Relaxed structures: LaAgV2O6

In LaAgV2O6 at 8 GPa, every V atom was replaced by Zr or Hf. Each began in the structure of LaAgV2O6, and the atoms and the lattice relaxed at 8 GPa within its symmetry.

LaAgZr2O6 (P4/mmm), at 8 GPa, relaxed in PBE (VASP):
{"group": "P4/mmm", "cell": {"a": 4.022, "c": 8.324}, "sites": [["Ag", "1b", 0, 0, 0.5], ["La", "1a", 0, 0, 0], ["O", "1c", 0.5, 0.5, 0], ["O", "1d", 0.5, 0.5, 0.5], ["O", "4i", 0, 0.5, 0.2128], ["Zr", "2h", 0.5, 0.5, 0.2548]]}

LaAgHf2O6 (P4/mmm), at 8 GPa, relaxed in PBE (VASP):
{"group": "P4/mmm", "cell": {"a": 4.005, "c": 8.231}, "sites": [["Ag", "1b", 0, 0, 0.5], ["Hf", "2h", 0.5, 0.5, 0.2551], ["La", "1a", 0, 0, 0], ["O", "1c", 0.5, 0.5, 0], ["O", "1d", 0.5, 0.5, 0.5], ["O", "4i", 0, 0.5, 0.2162]]}
